Relaxed structures: MoSTe

One point defect at a time was put into a sheet of MoSTe: Te-on-S antisite; Te vacancy. The perfect cell has 36 atoms. Its lattice was held, and the atoms relaxed.

A neutral Te-on-S antisite in a sheet of MoSTe, 36-atom cell, relaxed in PBE (GPAW):
36
Lattice="10.085 5.8226 0 -10.085 5.8226 0 0 0 16.3373" pbc="T T F"
Te 1.681 0.97 6.047
S -3.354 3.877 6.49
S -0.018 3.932 6.468
S 3.38 3.932 6.468
S 6.716 3.877 6.49
S -4.99 6.784 6.468
S -1.681 6.793 6.489
S 1.681 6.802 6.49
S 5.042 6.793 6.489
S 8.351 6.784 6.468
S -0.035 9.663 6.468
S 3.396 9.663 6.468
Mo -0.066 1.979 7.908
Mo 3.428 1.979 7.908
Mo 1.681 10.599 7.908
Mo -5.034 4.847 7.953
Mo 8.395 4.847 7.953
Mo -1.683 4.864 7.967
Mo 1.681 4.862 7.953
Mo 5.045 4.864 7.967
Mo -3.35 7.76 7.967
Mo -0.009 7.756 7.967
Mo 3.371 7.756 7.967
Mo 6.712 7.76 7.967
Te 1.681 0.97 9.708
Te -1.677 0.971 9.852
Te -6.725 3.885 9.852
Te -3.366 3.884 9.866
Te 0.002 3.879 9.852
Te 3.36 3.879 9.852
Te 6.727 3.884 9.866
Te -5.046 6.793 9.852
Te -1.681 6.793 9.878
Te 1.681 6.788 9.866
Te 5.042 6.793 9.878
Te 0.002 9.707 9.852

A neutral Te vacancy in a sheet of MoSTe, 36-atom cell, relaxed in PBE (GPAW):
35
Lattice="10.085 5.8226 0 -10.085 5.8226 0 0 0 16.3373" pbc="T T F"
S 1.681 0.97 6.314
S -1.655 0.998 6.456
S -0.01 3.845 6.456
S 3.372 3.845 6.456
S -3.359 3.88 6.501
S 6.72 3.88 6.501
S -5.069 6.82 6.456
S -1.681 6.793 6.502
S 1.681 6.797 6.501
S 5.042 6.793 6.502
S 0.037 9.713 6.456
S 3.325 9.713 6.456
Mo 0.111 1.877 7.882
Mo 3.251 1.877 7.882
Mo 1.681 4.809 7.927
Mo -5.08 4.874 7.927
Mo 8.441 4.874 7.927
Mo -8.404 4.98 7.882
Mo -3.344 1.931 7.968
Mo -1.663 4.842 7.968
Mo 5.025 4.842 7.968
Mo -3.38 7.753 7.968
Mo 0 7.784 7.968
Mo 3.361 7.784 7.968
Te -1.565 0.971 9.829
Te 0.058 3.781 9.829
Te 3.304 3.781 9.829
Te -3.383 3.894 9.842
Te 6.745 3.894 9.842
Te -6.782 3.982 9.829
Te -5.159 6.794 9.829
Te 1.681 6.768 9.842
Te 0.059 9.805 9.829
Te -1.681 6.793 9.866
Te 5.042 6.793 9.866
